InGaY2N4 (Pm)

This crystal was derived from InGaAl2N4 (Pm; itself made from GaN by substitution) by replacing Al by Y.

How was it computed?
Structure relaxed by r2SCAN in the program VASP. Also run on that structure: the hybrid HSE06@PBE (GPAW). Relaxed separately: PBEsol (VASP).

Computing times, on virtual CPUs of a shared Intel Xeon server
Method | k-points | One run
r2SCAN (VASP) | 7×12×7 | not given
PBEsol (VASP) | 7×12×7 | not given
HSE06@PBE (GPAW) | 4×7×4 | 7.7 min on 8 CPUs
One run is the wall time to compute the 8-atom cell from scratch, at fixed geometry with those k-points, plus any analysis of its bands, orbitals and charges, which differs between methods.

Where are the atoms?
data_InGaY2N4
_symmetry_space_group_name_H-M 'Pm'
_symmetry_Int_Tables_number 6
_cell_length_a 5.504
_cell_length_b 3.635
_cell_length_c 6.311
_cell_angle_alpha 90
_cell_angle_beta 90.02
_cell_angle_gamma 90
loop_
_atom_site_label
_atom_site_fract_x
_atom_site_fract_y
_atom_site_fract_z
N1 0.0953 0 0.813
N2 0.6471 0.5 0.6687
N3 0.0982 0.5 0.355
N4 0.6167 0 0.1656
Y1 0.5195 0 0.829
Y2 0.5171 0.5 0.3392
Ga1 0.9964 0.5 0.6633
In1 0.0096 0 0.1661

Y has 4 N at 2.19 to 2.34 Å; In has 4 N at 2.16 to 2.28 Å; Ga has 4 N at 1.92 to 2.12 Å.

What is known of its stability?
At 0 K, the machine-learned potential MACE-MPA-0 finds no imaginary vibration in a supercell of 64 atoms.

What does the calculation predict?
Property | r2SCAN | HSE06@PBE | PBEsol
Band gap (eV) | 0.97 | 1.55 | 0.62
Formation energy (eV/atom) | −0.990 | n/a | −0.883
Volume per atom (Å³) | 15.78 | n/a | 15.52
Harmonic-mean electron mass (m_e) | 0.141 | n/a | 0.123

In r2SCAN the gap is indirect; the valence edge is mainly N p; the conduction edge is mainly N s, In s and Ga s.